TlAgMnSnI6 (R3)

This crystal was built from Tl2MnSnBr6 (R-3) by replacing 50% of the Tl by Ag in an ordered pattern, then replacing Br by I.

Structure relaxed by r2SCAN in the program VASP. Also run on that structure: the hybrid HSE06 (VASP) and PBEsol+SOC (VASP). Relaxed separately: PBEsol (VASP).

Computing times, on virtual CPUs of a shared Intel Xeon server
Method | k-points | One run
r2SCAN (VASP) | 4×4×4 | not given
PBEsol (VASP) | 4×4×4 | not given
PBEsol+SOC (VASP) | 4×4×4 | not given
MS2 (GPAW) | 4×4×4 | 16 min on 8 CPUs
DSH (VASP) | 3×3×3 | not given
HSE06 (VASP) | 3×3×3 | not given
PBEsol+DMFT (w2dynamics) | 6×6×6 | not given
One run is the wall time to compute the 10-atom cell from scratch, at fixed geometry with those k-points, plus any analysis of its bands, orbitals and charges, which differs between methods. One run of DSH (VASP) leaves out the run for its permittivity. DMFT's k-points and times are for primitive cells, which can have fewer atoms, and one run covers its bands and all the iterations of its loop.

The formation energy's elemental references include the I2 molecule and antiferromagnetic fcc Mn. Optical values are for the mean permittivity over polarisations, from direct transitions, broadened by 0.1 eV or more, and lack excitons, local fields and phonons. They have a k-mesh of their own (6×6×6), which can leave them a few per cent off. For HSE06 they come from the transitions of r2SCAN, all moved by the difference between the direct gaps, which can jump by a few tenths of an eV where that gap changes its k-point or its bands. The onset of absorption is not the band gap. In tests on known crystals, it was typically 23% too low in PBEsol and 8% too low in r2SCAN, but 9% too high with the hybrid HSE06. Where d or f shells are partly filled, semilocal DFT can put their empty levels several eV too low, or make an insulator a metal, and the spectrum is then far off. In tests on transparent crystals, the index at 589 nm was typically 11% too high in PBEsol and 6% too high in r2SCAN, and 3 or 4% off with the hybrid HSE06. In tests on known crystals, the index and extinction at 193 nm were typically 0.1 off, and at times 0.6. A method whose gap is too narrow can find absorption in a crystal that is really transparent at that wavelength. The spins were started parallel, and another order may lie lower.

The crystal is trigonal, R3 (No. 146, hexagonal axes), with a = 7.943 Å, c = 20.912 Å. Its sites are Mn 3a (0, 0, 0.0042); I 9b (0.4113, 0.0178, 0.2505), 9b (0.3113, 0.3116, 0.0792); Sn 3a (0, 0, 0.4959); Ag 3a (0, 0, 0.8112); Tl 3a (0, 0, 0.1994). Mn has 6 I at 2.93 to 2.94 Å; Tl has 6 I at 3.37 to 3.53 Å; Ag has 6 I at 3.06 to 3.20 Å.

At 0 K, the machine-learned potential MACE-MPA-0 finds a vibration that is very soft or unstable.

Property | r2SCAN | HSE06 | PBEsol | PBEsol+SOC
Band gap (eV) | 2.00 | 2.48 | 1.10 | 1.17
Formation energy (eV/atom) | −0.696 | n/a | −0.536 | n/a
Spin moment per atom (μB) | 0.50 | 0.50 | 0.50 | 0.50
Volume per atom (Å³) | 38.08 | n/a | 35.73 | n/a
Onset of strong absorption (10 per μm), in eV | 2.48 | 3.39 | 1.92 | n/a
Reflectance at 589 nm (%) | 24.1 | 18.2 | 34.1 | n/a
Refractive index at 589 nm | 2.93 | 2.49 | 3.55 | n/a
Extinction coefficient at 193 nm | 1.22 | 1.61 | 1.52 | n/a
Harmonic-mean electron mass (m_e) | 0.740 | n/a | 1.309 | n/a

Dynamical mean-field theory (PBEsol+DMFT in w2dynamics; U = 6.8 eV and J = 0.76 eV on Mn d; a static U of 3 eV on I p) describes the paramagnet at 600 K. Such results depend on U and J, and a gap is typically 0.6 eV off. The paramagnet is an insulator, whose states are 4% Mn d just below the gap and 1% just above. It has a gap of about 2.5 eV and unscreened d moments of up to 4.9 μB.